Relaxed structures: InAlPSb

Biaxial strain was applied to InAlPSb in the (11-20) plane. Positive strain is tensile. Indices refer to the conventional cell of the ordered crystal (P3m1). The atoms and the rest of the lattice relaxed, so that the only stress is the imposed one.

InAlPSb (P3m1), -1% biaxial strain in the (11-20) plane, relaxed in PBE (VASP):
{"group": "Cm", "cell": {"a": 7.295, "b": 4.286, "c": 7.067, "beta": 90.0}, "sites": [["Al", "2a", 0.3348, 0, 0.964], ["In", "2a", 0.1663, 0.5, 0.5154], ["P", "2a", 0.169, 0.5, 0.8788], ["Sb", "2a", 0.3299, 0, 0.3419]]}

InAlPSb (P3m1), -2% biaxial strain in the (11-20) plane, relaxed in PBE (VASP):
{"group": "Cm", "cell": {"a": 7.221, "b": 4.323, "c": 6.995, "beta": 90.0}, "sites": [["Al", "2a", 0.3376, 0, 0.9627], ["In", "2a", 0.1645, 0.5, 0.5151], ["P", "2a", 0.173, 0.5, 0.8801], ["Sb", "2a", 0.3248, 0, 0.3421]]}

InAlPSb (P3m1), -3% biaxial strain in the (11-20) plane, relaxed in PBE (VASP):
{"group": "Cm", "cell": {"a": 7.148, "b": 4.364, "c": 6.924, "beta": 90.0}, "sites": [["Al", "2a", 0.3427, 0, 0.9612], ["In", "2a", 0.1604, 0.5, 0.5151], ["P", "2a", 0.1798, 0.5, 0.8817], ["Sb", "2a", 0.317, 0, 0.3421]]}

InAlPSb (P3m1), -3% biaxial strain in the (11-20) plane, other dimensions held, relaxed in PBE (VASP):
{"group": "Cm", "cell": {"a": 7.148, "b": 4.254, "c": 6.924, "beta": 90.0}, "sites": [["Al", "2a", 0.3408, 0, 0.9614], ["In", "2a", 0.1609, 0.5, 0.5168], ["P", "2a", 0.1764, 0.5, 0.8815], ["Sb", "2a", 0.322, 0, 0.3403]]}
